Relaxed structures: LiNO3

In LiNO3, every Li atom was replaced by Na or Ag. Each began in the structure of LiNO3, and the atoms and the lattice relaxed within its symmetry.

LiNO3 (R-3c), relaxed in PBE+D3 (SIESTA):
{"group": "R-3c", "cell": {"a": 4.707, "c": 14.977}, "sites": [["Li", "6b", 0, 0, 0], ["N", "6a", 0, 0, 0.25], ["O", "18e", 0, 0.2712, 0.25]]}

NaNO3 (R-3c), relaxed in PBE+D3 (SIESTA):
{"group": "R-3c", "cell": {"a": 5.149, "c": 16.25}, "sites": [["N", "6a", 0, 0, 0.25], ["Na", "6b", 0, 0, 0], ["O", "18e", 0, 0.248, 0.25]]}

AgNO3 (R-3c), relaxed in PBE+D3 (SIESTA) (doubtful: it relaxed to a cell whose proportions differ from the given one's by over 8%):
{"group": "R-3c", "cell": {"a": 5.262, "c": 16.203}, "sites": [["Ag", "6b", 0, 0, 0], ["N", "6a", 0, 0, 0.25], ["O", "18e", 0, 0.2439, 0.25]]}
